Crystal record: Al4C2SSe (I-4)

The starting structure is a calculated one from the Open Quantum Materials Database.

We optimised the atoms and lattice with plane-wave r2SCAN in VASP, keeping the symmetry. For comparison we relaxed it with the hybrid HSE06 (VASP) and PBEsol (GPAW).

Computing times, on virtual CPUs of a shared Intel Xeon server
Method | k-points | One run
r2SCAN (VASP) | 7×7×7 | not given
r2SCAN (GPAW) | 7×7×7 | 4.5 min on 2 CPUs
PBEsol (GPAW) | 7×7×7 | 89 s on 2 CPUs
MS2 (GPAW) | 7×7×7 | 4 min on 4 CPUs
M06-SX (VASP) | 3×3×3 | not given
HSE06 (VASP) | 3×3×3 | not given
RPA@r2SCAN (VASP) | n/a | not given
One run is the wall time to compute the 8-atom cell from scratch, at fixed geometry with those k-points, plus any analysis of its bands, orbitals and charges, which differs between methods. Semilocal runs correct the energies, forces and stresses of M06-SX (VASP) and HSE06 (VASP) for a coarse k-mesh, and a single run's time leaves them out. The RPA's time for a cell covers about twenty starts of its program, on the primitive cell and several k-meshes, which count as one run.

The formation energy's elemental references include diamond-cubic C and the S8 molecule. The HSE06 k-mesh is coarse, which can put its gap about 0.05 eV off.

Property | r2SCAN | HSE06 | PBEsol
Band gap (eV) | 1.87 | 2.30 | 1.36
Formation energy (eV/atom) | −0.675 | −0.609 | −0.481
Volume per atom (Å³) | 15.79 | 15.76 | 15.86
Bulk modulus (GPa) | 116 | n/a | 111
Harmonic-mean electron mass (m_e) | 0.316 | 0.307 | 0.308
Harmonic-mean hole mass (m_e) | 0.46 | 0.45 | 0.43

In r2SCAN the gap is direct; the conduction edge is mainly Al p.

At 0 K, PBEsol finds no imaginary vibration at the zone centre. The RPA's numerical error is about 5 meV per atom in a crystal with a clear gap and 15 in one without, or at times three times that, so it doesn't resolve smaller differences. In RPA@r2SCAN (VASP), at the r2SCAN geometry, this crystal's formation energy from the elements is −0.753 eV/atom.

The crystal is tetragonal (I-4). Its primitive cell in JSON:
{"lattice_angstrom": [[-2.5468, 2.5468, 4.8688], [2.5468, -2.5468, 4.8688], [2.5468, 2.5468, -4.8688]], "species": ["C", "C", "Al", "Al", "Al", "Al", "S", "Se"], "fractional": [[0.0, 0.0, 0.0], [0.25, 0.75, 0.5], [0.9585, 0.3721, 0.076], [0.6279, 0.7038, 0.5864], [0.2962, 0.8826, 0.924], [0.1174, 0.0415, 0.4136], [0.75, 0.25, 0.5], [0.5, 0.5, 0.0]]}

Al has 2 C at 1.96, 1 S at 2.41 and 1 Se at 2.46 Å.